Orthorhombic Ti4CoPd from first principles

This crystal was derived from Pt2Pd (I4/mmm) by replacing 50% of the Pd by Au in an ordered pattern, then replacing Pt by Ti, then replacing Au by Co.

How was it computed?
r2SCAN: meta-GGA DFT (our DFT code), gave the structure
HSE06: hybrid DFT (our DFT code), relaxed for itself
PBEsol: plane-wave DFT (our DFT code), relaxed for itself

Computing times, on virtual CPUs of a shared AMD EPYC server
Method | k-points | One run
r2SCAN (our DFT code) | 9×9×8 | 69 s on 1 CPU
PBEsol (our DFT code) | 9×9×8 | 45 s on 1 CPU
LAK (VASP) | 9×9×8 | not given
OFR2 (VASP) | 9×9×8 | not given
HSE06 (our DFT code) | 7×7×7 | 48 s on 4 CPUs
RPA@r2SCAN (VASP) | n/a | not given
One run is the wall time to compute the 6-atom cell from scratch, at fixed geometry with those k-points, plus any analysis of its bands, orbitals and charges, which differs between methods. The RPA's time for a cell covers about twenty starts of its program, on the primitive cell and several k-meshes, which count as one run.

The properties listed below are for a state with no moment on Co. HSE06 tends to make a metal's bands too wide and its moments too large, so a GGA is often nearer to measurement. The density of states is a broadened average over interpolated bands, and can be 20% or more from the value at the Fermi level itself.

Where are the atoms?
data_Ti4CoPd
_symmetry_space_group_name_H-M 'Cmmm'
_symmetry_Int_Tables_number 65
_cell_length_a 4.301
_cell_length_b 9.787
_cell_length_c 4.29
_cell_angle_alpha 90
_cell_angle_beta 90
_cell_angle_gamma 90
loop_
_atom_site_label
_atom_site_fract_x
_atom_site_fract_y
_atom_site_fract_z
Co1 0 0 0
Pd1 0 0.5 0.5
Ti1 0 0.3388 0
Ti2 0 0.1589 0.5

What does the calculation predict?
Property | r2SCAN | HSE06 | PBEsol
Formation energy (eV/atom) | −0.309 | −0.278 | −0.356
Volume per atom (Å³) | 15.05 | 14.97 | 14.69
Bulk modulus (GPa) | n/a | 162 | 159
Density of states at E_F (states/eV per atom) | 0.71 | 0.48 | 0.77
Shear modulus (GPa) | n/a | 70 | 66
Debye temperature from elasticity (K) | n/a | 439 | 425

It has no band gap in r2SCAN, and the states at the Fermi level are mainly Ti d and Co d. It has none in HSE06 either.

What is known of its stability?
At 0 K, r2SCAN finds no imaginary vibration at the zone centre. The RPA's numerical error is about 5 meV per atom in a crystal with a clear gap and 15 in one without, or at times three times that, so it doesn't resolve smaller differences. Its formation energies count from magnetic elements whose own energies can be 0.1 to 0.2 eV per atom off. In RPA@r2SCAN (VASP), at the r2SCAN geometry, this crystal's formation energy from the elements is −0.330 eV/atom.